Relaxed structures: CaN2Cl2

Biaxial strain was applied to CaN2Cl2 in the (001) plane. Positive strain is tensile. Indices refer to the conventional cell of the ordered crystal (C2/m). The atoms and the rest of the lattice relaxed, so that the only stress is the imposed one.

CaN2Cl2 (C2/m), relaxed in rVV10 (our DFT code) (doubtful: two programs disagree under rVV10):
{"group": "C2/m", "cell": {"a": 7.06, "b": 4.095, "c": 8.878, "beta": 100.24}, "sites": [["Ca", "2a", 0, 0, 0], ["Cl", "4i", 0.1302, 0.5, 0.8379], ["N", "4i", 0.0526, 0, 0.4608]]}

CaN2Cl2 (C2/m), relaxed in r2SCAN+D3(BJ) (our DFT code) (doubtful: two programs disagree under rVV10):
{"group": "C2/m", "cell": {"a": 7.062, "b": 4.078, "c": 9.027, "beta": 99.74}, "sites": [["Ca", "2a", 0, 0, 0], ["Cl", "4i", 0.1328, 0.5, 0.8425], ["N", "4i", 0.0539, 0, 0.4631]]}

CaN2Cl2 (C2/m), relaxed in optB86b-vdW (VASP):
{"group": "C2/m", "cell": {"a": 7.018, "b": 4.066, "c": 8.976, "beta": 99.67}, "sites": [["Ca", "2a", 0, 0, 0], ["Cl", "4i", 0.1321, 0.5, 0.8401], ["N", "4i", 0.0544, 0, 0.4615]]}

CaN2Cl2 (C2/m), relaxed in vdW-DF3-opt2 (Quantum ESPRESSO):
{"group": "C2/m", "cell": {"a": 7.011, "b": 4.063, "c": 8.972, "beta": 100.1}, "sites": [["Ca", "2a", 0, 0, 0], ["Cl", "4i", 0.1306, 0.5, 0.8404], ["N", "4i", 0.0533, 0, 0.4611]]}

CaN2Cl2 (C2/m), relaxed in r2SCAN+rVV10 (our DFT code):
{"group": "C2/m", "cell": {"a": 7.053, "b": 4.073, "c": 8.971, "beta": 99.55}, "sites": [["Ca", "2a", 0, 0, 0], ["Cl", "4i", 0.1333, 0.5, 0.8414], ["N", "4i", 0.0534, 0, 0.4622]]}

CaN2Cl2 (C2/m), relaxed in vdW-DF-cx (SIESTA):
{"group": "C2/m", "cell": {"a": 7.06, "b": 4.083, "c": 9.08, "beta": 101.39}, "sites": [["Ca", "2a", 0, 0, 0], ["Cl", "4i", 0.1264, 0.5, 0.8414], ["N", "4i", 0.0641, 0, 0.4706]]}

CaN2Cl2 (C2/m), +0.8% biaxial strain in the (001) plane, relaxed in HSE06+D3 (VASP):
{"group": "C2/m", "cell": {"a": 7.164, "b": 4.134, "c": 9.134, "beta": 98.44}, "sites": [["Ca", "2a", 0, 0, 0], ["Cl", "4i", 0.1383, 0.5, 0.8474], ["N", "4i", 0.0493, 0, 0.459]]}

CaN2Cl2 (C2/m), +0.8% biaxial strain in the (001) plane, relaxed in rVV10 (our DFT code):
{"group": "C2/m", "cell": {"a": 7.116, "b": 4.128, "c": 8.815, "beta": 100.25}, "sites": [["Ca", "2a", 0, 0, 0], ["Cl", "4i", 0.1309, 0.5, 0.8387], ["N", "4i", 0.0511, 0, 0.4596]]}

CaN2Cl2 (C2/m), +0.8% biaxial strain in the (001) plane, relaxed in r2SCAN+D3(BJ) (our DFT code):
{"group": "C2/m", "cell": {"a": 7.118, "b": 4.11, "c": 8.986, "beta": 99.21}, "sites": [["Ca", "2a", 0, 0, 0], ["Cl", "4i", 0.1353, 0.5, 0.8439], ["N", "4i", 0.0492, 0, 0.4591]]}

CaN2Cl2 (C2/m), +0.8% biaxial strain in the (001) plane, relaxed in r2SCAN+rVV10 (our DFT code):
{"group": "C2/m", "cell": {"a": 7.108, "b": 4.105, "c": 8.92, "beta": 99.4}, "sites": [["Ca", "2a", 0, 0, 0], ["Cl", "4i", 0.1346, 0.5, 0.8424], ["N", "4i", 0.0508, 0, 0.4601]]}

CaN2Cl2 (C2/m), +0.8% biaxial strain in the (001) plane, relaxed in vdW-DF-cx (SIESTA):
{"group": "C2/m", "cell": {"a": 7.116, "b": 4.116, "c": 9.032, "beta": 102.01}, "sites": [["Ca", "2a", 0, 0, 0], ["Cl", "4i", 0.1249, 0.5, 0.842], ["N", "4i", 0.0644, 0, 0.4717]]}

CaN2Cl2 (C2/m), +1.6% biaxial strain in the (001) plane, relaxed in HSE06+D3 (VASP):
{"group": "C2/m", "cell": {"a": 7.22, "b": 4.167, "c": 9.076, "beta": 98.9}, "sites": [["Ca", "2a", 0, 0, 0], ["Cl", "4i", 0.1374, 0.5, 0.8481], ["N", "4i", 0.0497, 0, 0.4596]]}

CaN2Cl2 (C2/m), +1.6% biaxial strain in the (001) plane, relaxed in rVV10 (our DFT code):
{"group": "C2/m", "cell": {"a": 7.172, "b": 4.161, "c": 8.745, "beta": 100.26}, "sites": [["Ca", "2a", 0, 0, 0], ["Cl", "4i", 0.1316, 0.5, 0.8394], ["N", "4i", 0.0497, 0, 0.4585]]}

CaN2Cl2 (C2/m), +1.6% biaxial strain in the (001) plane, relaxed in r2SCAN+D3(BJ) (our DFT code):
{"group": "C2/m", "cell": {"a": 7.174, "b": 4.143, "c": 8.93, "beta": 99.63}, "sites": [["Ca", "2a", 0, 0, 0], ["Cl", "4i", 0.1345, 0.5, 0.8447], ["N", "4i", 0.0487, 0, 0.459]]}

CaN2Cl2 (C2/m), +1.6% biaxial strain in the (001) plane, relaxed in r2SCAN+rVV10 (our DFT code):
{"group": "C2/m", "cell": {"a": 7.164, "b": 4.137, "c": 8.865, "beta": 99.7}, "sites": [["Ca", "2a", 0, 0, 0], ["Cl", "4i", 0.1342, 0.5, 0.8433], ["N", "4i", 0.0498, 0, 0.4596]]}

CaN2Cl2 (C2/m), +1.6% biaxial strain in the (001) plane, relaxed in vdW-DF-cx (SIESTA):
{"group": "C2/m", "cell": {"a": 7.173, "b": 4.149, "c": 8.968, "beta": 102.13}, "sites": [["Ca", "2a", 0, 0, 0], ["Cl", "4i", 0.1253, 0.5, 0.8427], ["N", "4i", 0.0637, 0, 0.4714]]}

CaN2Cl2 (C2/m), +2.4% biaxial strain in the (001) plane, relaxed in HSE06+D3 (VASP) (doubtful: two programs disagree under rVV10):
{"group": "C2/m", "cell": {"a": 7.277, "b": 4.2, "c": 9.01, "beta": 99.11}, "sites": [["Ca", "2a", 0, 0, 0], ["Cl", "4i", 0.1373, 0.5, 0.8488], ["N", "4i", 0.0491, 0, 0.4593]]}

CaN2Cl2 (C2/m), +2.4% biaxial strain in the (001) plane, relaxed in rVV10 (our DFT code) (doubtful: two programs disagree under rVV10):
{"group": "C2/m", "cell": {"a": 7.229, "b": 4.194, "c": 8.674, "beta": 100.34}, "sites": [["Ca", "2a", 0, 0, 0], ["Cl", "4i", 0.1321, 0.5, 0.8401], ["N", "4i", 0.0487, 0, 0.4577]]}

CaN2Cl2 (C2/m), +2.4% biaxial strain in the (001) plane, relaxed in r2SCAN+D3(BJ) (our DFT code) (doubtful: two programs disagree under rVV10):
{"group": "C2/m", "cell": {"a": 7.231, "b": 4.175, "c": 8.861, "beta": 100.06}, "sites": [["Ca", "2a", 0, 0, 0], ["Cl", "4i", 0.1337, 0.5, 0.8452], ["N", "4i", 0.0495, 0, 0.4599]]}

CaN2Cl2 (C2/m), +2.4% biaxial strain in the (001) plane, relaxed in optB86b-vdW (VASP):
{"group": "C2/m", "cell": {"a": 7.19, "b": 4.162, "c": 8.779, "beta": 100.25}, "sites": [["Ca", "2a", 0, 0, 0], ["Cl", "4i", 0.1323, 0.5, 0.8421], ["N", "4i", 0.0532, 0, 0.4611]]}

CaN2Cl2 (C2/m), +2.4% biaxial strain in the (001) plane, relaxed in vdW-DF3-opt2 (Quantum ESPRESSO):
{"group": "C2/m", "cell": {"a": 7.182, "b": 4.16, "c": 8.777, "beta": 100.29}, "sites": [["Ca", "2a", 0, 0, 0], ["Cl", "4i", 0.1323, 0.5, 0.8427], ["N", "4i", 0.0511, 0, 0.4595]]}

CaN2Cl2 (C2/m), +2.4% biaxial strain in the (001) plane, relaxed in r2SCAN+rVV10 (our DFT code):
{"group": "C2/m", "cell": {"a": 7.221, "b": 4.17, "c": 8.794, "beta": 99.9}, "sites": [["Ca", "2a", 0, 0, 0], ["Cl", "4i", 0.1342, 0.5, 0.844], ["N", "4i", 0.0499, 0, 0.4597]]}

CaN2Cl2 (C2/m), +2.4% biaxial strain in the (001) plane, other dimensions held, relaxed in HSE06+D3 (VASP):
{"group": "C2/m", "cell": {"a": 7.277, "b": 4.2, "c": 9.176, "beta": 98.89}, "sites": [["Ca", "2a", 0, 0, 0], ["Cl", "4i", 0.1378, 0.5, 0.851], ["N", "4i", 0.0486, 0, 0.4595]]}

CaN2Cl2 (C2/m), +2.4% biaxial strain in the (001) plane, other dimensions held, relaxed in rVV10 (our DFT code):
{"group": "C2/m", "cell": {"a": 7.229, "b": 4.194, "c": 8.887, "beta": 100.51}, "sites": [["Ca", "2a", 0, 0, 0], ["Cl", "4i", 0.1313, 0.5, 0.8433], ["N", "4i", 0.0511, 0, 0.4608]]}

CaN2Cl2 (C2/m), +2.4% biaxial strain in the (001) plane, other dimensions held, relaxed in r2SCAN+D3(BJ) (our DFT code):
{"group": "C2/m", "cell": {"a": 7.231, "b": 4.175, "c": 9.049, "beta": 99.78}, "sites": [["Ca", "2a", 0, 0, 0], ["Cl", "4i", 0.1345, 0.5, 0.8482], ["N", "4i", 0.0499, 0, 0.4609]]}

CaN2Cl2 (C2/m), +2.4% biaxial strain in the (001) plane, other dimensions held, relaxed in r2SCAN+rVV10 (our DFT code):
{"group": "C2/m", "cell": {"a": 7.221, "b": 4.17, "c": 8.977, "beta": 99.88}, "sites": [["Ca", "2a", 0, 0, 0], ["Cl", "4i", 0.1341, 0.5, 0.8467], ["N", "4i", 0.0498, 0, 0.4605]]}
